Relaxed structures: ErPt5

A uniaxial stress strained ErPt5 along [11-20]. Positive strain is tensile. The atoms and the rest of the lattice relaxed, so that the only stress is the imposed one.

ErPt5 (P6/mmm), spin-polarized, relaxed in PBEsol (VASP):
{"group": "P6/mmm", "cell": {"a": 5.287, "c": 4.391}, "sites": [["Er", "1a", 0, 0, 0], ["Pt", "2c", "1/3", "2/3", 0], ["Pt", "3g", 0, 0.5, 0.5]]}

ErPt5 (P6/mmm), -0.8% uniaxial strain along [11-20], spin-polarized, relaxed in PBEsol (VASP):
{"group": "Cmmm", "cell": {"a": 5.244, "b": 9.185, "c": 4.398}, "sites": [["Er", "2a", 0, 0, 0], ["Pt", "2c", 0, 0.5, 0.5], ["Pt", "4f", 0.25, 0.25, 0.5], ["Pt", "4i", 0, 0.3336, 0]]}

ErPt5 (P6/mmm), -1.6% uniaxial strain along [11-20], spin-polarized, relaxed in PBEsol (VASP):
{"group": "Cmmm", "cell": {"a": 5.202, "b": 9.214, "c": 4.405}, "sites": [["Er", "2a", 0, 0, 0], ["Pt", "2c", 0, 0.5, 0.5], ["Pt", "4f", 0.25, 0.25, 0.5], ["Pt", "4i", 0, 0.3339, 0]]}

ErPt5 (P6/mmm), -2.4% uniaxial strain along [11-20], spin-polarized, relaxed in PBEsol (VASP):
{"group": "Cmmm", "cell": {"a": 5.16, "b": 9.244, "c": 4.412}, "sites": [["Er", "2a", 0, 0, 0], ["Pt", "2c", 0, 0.5, 0.5], ["Pt", "4f", 0.25, 0.25, 0.5], ["Pt", "4i", 0, 0.3342, 0]]}

ErPt5 (P6/mmm), -2.4% uniaxial strain along [11-20], other dimensions held, spin-polarized, relaxed in PBEsol (VASP):
{"group": "Cmmm", "cell": {"a": 5.16, "b": 9.156, "c": 4.391}, "sites": [["Er", "2a", 0, 0, 0], ["Pt", "2c", 0, 0.5, 0.5], ["Pt", "4f", 0.25, 0.25, 0.5], ["Pt", "4i", 0, 0.334, 0]]}
